Relaxed structures: Al2SbBi

One point defect at a time was put into Al2SbBi: Sb-on-Al antisite (site 6 of 6); Sb vacancy (site 1 of 3). The perfect cell has 24 atoms. Its lattice was held, and the atoms relaxed.

Al2SbBi (Pm), relaxed in PBEsol (VASP):
{"group": "Pm", "cell": {"a": 7.654, "b": 4.429, "c": 10.832, "beta": 90.07}, "sites": [["Al", "1a", 0.1667, 0, 0.3333], ["Al", "1a", 0.4951, 0, 0.0013], ["Al", "1a", 0.8342, 0, 0.6636], ["Al", "1b", 0.0051, 0.5, 0.0035], ["Al", "1b", 0.3325, 0.5, 0.6603], ["Al", "1b", 0.6669, 0.5, 0.3383], ["Bi", "1a", 0.4988, 0, 0.748], ["Bi", "1b", 0.001, 0.5, 0.7507], ["Bi", "1b", 0.6669, 0.5, 0.0855], ["Sb", "1a", 0.1663, 0, 0.0855], ["Sb", "1a", 0.8345, 0, 0.4164], ["Sb", "1b", 0.3321, 0.5, 0.4136]]}

A neutral Sb-on-Al antisite (site 6 of 6) in Al2SbBi (Pm), 24-atom cell, relaxed in PBEsol (VASP):
24
Lattice="-7.6542 4.4287 -0.0046 7.6542 4.4287 0.0046 -0.0064 4.4287 -10.8323" pbc="T T T"
Bi -0.198 4.429 -8.181
Bi -3.708 6.353 -8.179
Bi 3.946 6.933 -8.175
Bi -0.03 8.857 -8.158
Sb -5.044 8.857 -7.27
Al -1.243 6.676 -7.125
Al 2.431 8.857 -7.051
Al -1.243 11.039 -7.125
Sb -1.268 6.631 -4.479
Sb 6.386 6.655 -4.474
Sb 2.516 4.429 -4.376
Sb 2.529 8.857 -4.404
Al -2.546 8.857 -3.735
Al 1.254 2.207 -3.563
Al -2.554 4.429 -3.646
Al 1.254 6.651 -3.563
Bi 5.118 4.429 -1.024
Sb 1.273 2.212 -0.89
Bi -2.558 4.429 -0.905
Sb 1.273 6.645 -0.89
Al 3.806 2.25 -0.066
Al 0.036 4.429 -0.067
Al 3.806 6.607 -0.066
Al 0.015 8.857 -0.069

A neutral Sb vacancy (site 1 of 3) in Al2SbBi (Pm), 24-atom cell, relaxed in PBEsol (VASP):
23
Lattice="-7.6542 4.4287 -0.0046 7.6542 4.4287 0.0046 -0.0064 4.4287 -10.8323" pbc="T T T"
Al -3.314 6.643 -10.537
Bi 0.046 4.365 -8.422
Bi 0.046 8.921 -8.422
Bi 3.831 6.643 -8.109
Bi -3.815 6.643 -7.814
Al -1.091 6.643 -7.215
Al -1.213 11.072 -7.222
Al 2.434 4.52 -7.045
Al 2.434 8.766 -7.045
Sb 6.367 6.643 -4.537
Sb -1.305 6.643 -4.448
Sb 2.338 4.605 -4.33
Sb 2.338 8.681 -4.33
Al -2.686 4.402 -3.751
Al 4.968 4.456 -3.746
Al -6.365 6.643 -3.637
Al 0.95 6.643 -2.816
Sb 1.181 2.214 -0.963
Bi 5.14 4.362 -0.975
Bi -2.514 4.495 -0.979
Al 0.255 4.754 -0.503
Al 0.255 8.532 -0.503
Al 3.69 2.214 -0.038
